Relaxed structures: SiBi4Te7

Biaxial strain was applied to SiBi4Te7 in the (0001) plane. Positive strain is tensile. Indices refer to the conventional cell of the ordered crystal (P-3m1). The atoms and the rest of the lattice relaxed, so that the only stress is the imposed one.

SiBi4Te7 (P-3m1), relaxed in rev-vdW-DF2 (VASP):
{"group": "P-3m1", "cell": {"a": 4.364, "c": 23.985}, "sites": [["Bi", "2d", "1/3", "2/3", 0.1529], ["Bi", "2d", "1/3", "2/3", 0.4138], ["Si", "1a", 0, 0, 0], ["Te", "1b", 0, 0, 0.5], ["Te", "2c", 0, 0, 0.2268], ["Te", "2d", "1/3", "2/3", 0.6599], ["Te", "2d", "1/3", "2/3", 0.9347]]}

SiBi4Te7 (P-3m1), -1.5% biaxial strain in the (0001) plane, relaxed in r2SCAN+rVV10 (VASP):
{"group": "P-3m1", "cell": {"a": 4.276, "c": 24.833}, "sites": [["Bi", "2d", "1/3", "2/3", 0.1497], ["Bi", "2d", "1/3", "2/3", 0.4156], ["Si", "1a", 0, 0, 0], ["Te", "1b", 0, 0, 0.5], ["Te", "2c", 0, 0, 0.2213], ["Te", "2d", "1/3", "2/3", 0.6559], ["Te", "2d", "1/3", "2/3", 0.9363]]}

SiBi4Te7 (P-3m1), -1.5% biaxial strain in the (0001) plane, relaxed in rev-vdW-DF2 (VASP):
{"group": "P-3m1", "cell": {"a": 4.298, "c": 24.376}, "sites": [["Bi", "2d", "1/3", "2/3", 0.1524], ["Bi", "2d", "1/3", "2/3", 0.414], ["Si", "1a", 0, 0, 0], ["Te", "1b", 0, 0, 0.5], ["Te", "2c", 0, 0, 0.2263], ["Te", "2d", "1/3", "2/3", 0.6597], ["Te", "2d", "1/3", "2/3", 0.9351]]}

SiBi4Te7 (P-3m1), -0.75% biaxial strain in the (0001) plane, relaxed in r2SCAN+rVV10 (VASP):
{"group": "P-3m1", "cell": {"a": 4.308, "c": 24.642}, "sites": [["Bi", "2d", "1/3", "2/3", 0.1499], ["Bi", "2d", "1/3", "2/3", 0.4155], ["Si", "1a", 0, 0, 0], ["Te", "1b", 0, 0, 0.5], ["Te", "2c", 0, 0, 0.2215], ["Te", "2d", "1/3", "2/3", 0.656], ["Te", "2d", "1/3", "2/3", 0.9361]]}

SiBi4Te7 (P-3m1), -0.75% biaxial strain in the (0001) plane, relaxed in rev-vdW-DF2 (VASP):
{"group": "P-3m1", "cell": {"a": 4.331, "c": 24.18}, "sites": [["Bi", "2d", "1/3", "2/3", 0.1526], ["Bi", "2d", "1/3", "2/3", 0.4139], ["Si", "1a", 0, 0, 0], ["Te", "1b", 0, 0, 0.5], ["Te", "2c", 0, 0, 0.2265], ["Te", "2d", "1/3", "2/3", 0.6598], ["Te", "2d", "1/3", "2/3", 0.9349]]}

SiBi4Te7 (P-3m1), +0.75% biaxial strain in the (0001) plane, relaxed in r2SCAN+rVV10 (VASP):
{"group": "P-3m1", "cell": {"a": 4.373, "c": 24.248}, "sites": [["Bi", "2d", "1/3", "2/3", 0.1505], ["Bi", "2d", "1/3", "2/3", 0.4153], ["Si", "1a", 0, 0, 0], ["Te", "1b", 0, 0, 0.5], ["Te", "2c", 0, 0, 0.2221], ["Te", "2d", "1/3", "2/3", 0.6561], ["Te", "2d", "1/3", "2/3", 0.9357]]}

SiBi4Te7 (P-3m1), +0.75% biaxial strain in the (0001) plane, relaxed in rev-vdW-DF2 (VASP):
{"group": "P-3m1", "cell": {"a": 4.396, "c": 23.792}, "sites": [["Bi", "2d", "1/3", "2/3", 0.1532], ["Bi", "2d", "1/3", "2/3", 0.4137], ["Si", "1a", 0, 0, 0], ["Te", "1b", 0, 0, 0.5], ["Te", "2c", 0, 0, 0.227], ["Te", "2d", "1/3", "2/3", 0.66], ["Te", "2d", "1/3", "2/3", 0.9345]]}

SiBi4Te7 (P-3m1), +1.5% biaxial strain in the (0001) plane, relaxed in r2SCAN+rVV10 (VASP):
{"group": "P-3m1", "cell": {"a": 4.406, "c": 24.048}, "sites": [["Bi", "2d", "1/3", "2/3", 0.1508], ["Bi", "2d", "1/3", "2/3", 0.4152], ["Si", "1a", 0, 0, 0], ["Te", "1b", 0, 0, 0.5], ["Te", "2c", 0, 0, 0.2223], ["Te", "2d", "1/3", "2/3", 0.6562], ["Te", "2d", "1/3", "2/3", 0.9354]]}

SiBi4Te7 (P-3m1), +1.5% biaxial strain in the (0001) plane, relaxed in rev-vdW-DF2 (VASP):
{"group": "P-3m1", "cell": {"a": 4.429, "c": 23.604}, "sites": [["Bi", "2d", "1/3", "2/3", 0.1534], ["Bi", "2d", "1/3", "2/3", 0.4136], ["Si", "1a", 0, 0, 0], ["Te", "1b", 0, 0, 0.5], ["Te", "2c", 0, 0, 0.2271], ["Te", "2d", "1/3", "2/3", 0.66], ["Te", "2d", "1/3", "2/3", 0.9343]]}

SiBi4Te7 (P-3m1), +1.5% biaxial strain in the (0001) plane, other dimensions held, relaxed in r2SCAN+rVV10 (VASP):
{"group": "P-3m1", "cell": {"a": 4.406, "c": 24.445}, "sites": [["Bi", "2d", "1/3", "2/3", 0.1494], ["Bi", "2d", "1/3", "2/3", 0.4161], ["Si", "1a", 0, 0, 0], ["Te", "1b", 0, 0, 0.5], ["Te", "2c", 0, 0, 0.2199], ["Te", "2d", "1/3", "2/3", 0.6543], ["Te", "2d", "1/3", "2/3", 0.9361]]}

SiBi4Te7 (P-3m1), +1.5% biaxial strain in the (0001) plane, other dimensions held, relaxed in rev-vdW-DF2 (VASP):
{"group": "P-3m1", "cell": {"a": 4.429, "c": 23.985}, "sites": [["Bi", "2d", "1/3", "2/3", 0.1523], ["Bi", "2d", "1/3", "2/3", 0.4143], ["Si", "1a", 0, 0, 0], ["Te", "1b", 0, 0, 0.5], ["Te", "2c", 0, 0, 0.2251], ["Te", "2d", "1/3", "2/3", 0.6583], ["Te", "2d", "1/3", "2/3", 0.9347]]}
